Relaxed structures: Sr2Pd4Ge3Si

One point defect at a time was put into Sr2Pd4Ge3Si: Ge vacancy (5-fold site); Sr vacancy; Ge-on-Pd antisite (site 2 of 3). The perfect cell has 30 atoms. Its lattice was held, and the atoms relaxed.

Sr2Pd4Ge3Si (P-4m2), relaxed in r2SCAN:
{"group": "P-4m2", "cell": {"a": 4.38, "c": 10.158}, "sites": [["Ge", "1c", 0.5, 0.5, 0.5], ["Ge", "2g", 0, 0.5, 0.1259], ["Pd", "1a", 0, 0, 0], ["Pd", "1b", 0.5, 0.5, 0], ["Pd", "2g", 0, 0.5, 0.3795], ["Si", "1d", 0, 0, 0.5], ["Sr", "2g", 0, 0.5, 0.7455]]}

A neutral Ge vacancy (5-fold site) in Sr2Pd4Ge3Si (P-4m2), 30-atom cell, relaxed in r2SCAN:
29
Lattice="4.3797 4.3797 0 -8.7593 4.3797 0 0 0 10.1577" pbc="T T T"
Pd -2.245 2.181 0.034
Pd -4.38 4.38 0.021
Pd 0.01 4.431 0.032
Pd -6.514 6.579 0.034
Pd -2.19 6.57 0.022
Pd -4.389 8.708 0.032
Ge 2.19 4.38 1.227
Ge -6.597 4.407 1.261
Ge -2.162 4.352 1.261
Sr -4.416 2.224 2.543
Sr -4.344 6.536 2.543
Sr 0 2.19 2.573
Pd 2.19 4.38 3.763
Pd -6.563 4.377 3.887
Pd -2.197 4.383 3.887
Ge -2.348 2.145 5.065
Si -4.38 4.38 5.129
Si 0.044 4.528 5.062
Ge -6.411 6.615 5.065
Ge -2.19 6.57 5.121
Si -4.423 8.611 5.062
Pd 0 2.19 5.862
Pd -4.423 2.226 6.421
Pd -4.336 6.534 6.421
Sr -2.105 4.293 7.609
Sr 2.19 4.38 7.616
Sr -6.655 4.466 7.609
Ge -4.383 2.192 8.928
Ge -4.376 6.568 8.928

A neutral Ge vacancy (5-fold site) in Sr2Pd4Ge3Si (P-4m2), 30-atom cell, relaxed in PBEsol:
29
Lattice="4.326 4.326 0 -8.6521 4.326 0 0 0 10.1501" pbc="T T T"
Pd -0.021 0.01 0.017
Pd -2.155 2.143 0.018
Pd 2.155 2.184 0.018
Pd -4.326 4.326 0.02
Pd 0.021 4.316 0.017
Pd -2.163 6.489 0.021
Ge -2.134 4.297 1.271
Ge 2.163 4.326 1.264
Ge -6.518 4.356 1.271
Sr -4.352 2.186 2.534
Sr -4.3 6.466 2.534
Sr 0 2.163 2.587
Pd -6.476 4.316 3.848
Pd -2.176 4.336 3.848
Pd 2.163 4.326 3.773
Ge -2.308 2.14 5.058
Si -4.326 4.326 5.12
Si 0.021 4.458 5.054
Ge -6.344 6.512 5.058
Ge -2.163 6.489 5.112
Si -4.347 8.52 5.054
Pd 0 2.163 5.916
Pd -4.367 2.196 6.428
Pd -4.285 6.456 6.428
Sr -2.082 4.244 7.61
Sr 2.163 4.326 7.59
Sr -6.57 4.408 7.61
Ge -4.342 6.506 8.928
Ge 0.016 6.472 8.928

A neutral Sr vacancy in Sr2Pd4Ge3Si (P-4m2), 30-atom cell, relaxed in r2SCAN:
29
Lattice="4.3797 4.3797 0 -8.7593 4.3797 0 0 0 10.1577" pbc="T T T"
Pd -0.004 0.019 0.049
Pd -2.172 2.187 0.046
Pd 2.172 2.193 0.046
Pd 0.004 4.361 0.049
Ge -6.567 4.377 1.269
Ge -2.192 4.383 1.269
Ge 2.19 4.38 1.296
Sr -4.391 6.577 2.589
Sr 0.012 6.562 2.589
Pd -6.594 4.391 3.834
Pd -2.166 4.368 3.834
Pd 2.19 4.38 3.843
Si -0.002 0.073 5.05
Ge -2.106 2.191 5.033
Ge 2.106 2.189 5.033
Si 0.002 4.306 5.05
Si -4.38 4.38 5.052
Ge -2.19 6.57 5.061
Pd -4.41 6.586 6.26
Pd 0.031 6.553 6.26
Pd 0 2.19 6.373
Sr -6.563 4.371 7.576
Sr -2.196 4.389 7.576
Sr 2.19 4.38 7.582
Ge 0 2.19 8.924
Ge 0.023 6.547 8.902
Ge -4.403 6.592 8.902
Pd -4.38 4.38 10.142
Pd -2.19 6.57 10.14

A neutral Sr vacancy in Sr2Pd4Ge3Si (P-4m2), 30-atom cell, relaxed in PBEsol:
29
Lattice="4.326 4.326 0 -8.6521 4.326 0 0 0 10.1501" pbc="T T T"
Pd -0.005 0.015 0.032
Pd -2.149 2.159 0.03
Pd 2.149 2.167 0.03
Pd 0.005 4.311 0.032
Ge -6.499 4.336 1.301
Ge -2.153 4.317 1.301
Ge 2.163 4.326 1.312
Sr -4.322 2.163 2.585
Sr -4.33 6.489 2.585
Pd -6.51 4.334 3.828
Pd -2.142 4.318 3.828
Pd 2.163 4.326 3.819
Si -0.01 0.035 5.048
Ge -2.117 2.158 5.032
Ge 2.117 2.168 5.032
Si 0.01 4.291 5.048
Si -4.326 4.326 5.058
Ge -2.163 6.489 5.068
Pd -4.306 2.156 6.299
Pd 0 2.163 6.341
Pd -4.346 6.496 6.299
Sr -6.488 4.322 7.568
Sr -2.164 4.33 7.568
Sr 2.163 4.326 7.569
Ge 0 2.163 8.877
Ge -4.341 6.504 8.873
Ge 0.015 6.474 8.873
Pd -4.326 4.326 10.148
Pd -2.163 6.489 10.146

A neutral Ge-on-Pd antisite (site 2 of 3) in Sr2Pd4Ge3Si (P-4m2), 30-atom cell, relaxed in r2SCAN:
{"group": "C222", "cell": {"a": 6.194, "b": 18.581, "c": 10.158}, "sites": [["Ge", "2b", 0, 0.5, 0], ["Ge", "2c", 0, 0.5, 0.5], ["Ge", "4h", 0, 0.1669, 0.5], ["Ge", "4k", 0.25, 0.25, 0.1274], ["Ge", "8l", 0.2487, 0.0853, 0.8699], ["Pd", "2a", 0, 0, 0], ["Pd", "4g", 0, 0.1658, 0], ["Pd", "4g", 0, 0.3294, 0], ["Pd", "4k", 0.25, 0.25, 0.38], ["Pd", "8l", 0.249, 0.4165, 0.619], ["Si", "2d", 0, 0, 0.5], ["Si", "4h", 0, 0.3331, 0.5], ["Sr", "4k", 0.25, 0.25, 0.7455], ["Sr", "8l", 0.2492, 0.4172, 0.2538]]}

A neutral Ge-on-Pd antisite (site 2 of 3) in Sr2Pd4Ge3Si (P-4m2), 30-atom cell, relaxed in PBEsol:
{"group": "C222", "cell": {"a": 6.118, "b": 18.354, "c": 10.15}, "sites": [["Ge", "2b", 0, 0.5, 0], ["Ge", "2c", 0, 0.5, 0.5], ["Ge", "4h", 0, 0.1667, 0.5], ["Ge", "4k", 0.25, 0.25, 0.1297], ["Ge", "8l", 0.2466, 0.0858, 0.8682], ["Pd", "2a", 0, 0, 0], ["Pd", "4g", 0, 0.1665, 0], ["Pd", "4g", 0, 0.33, 0], ["Pd", "4k", 0.25, 0.25, 0.379], ["Pd", "8l", 0.2493, 0.4166, 0.6205], ["Si", "2d", 0, 0, 0.5], ["Si", "4h", 0, 0.3333, 0.5], ["Sr", "4k", 0.25, 0.25, 0.7448], ["Sr", "8l", 0.2486, 0.4173, 0.2537]]}
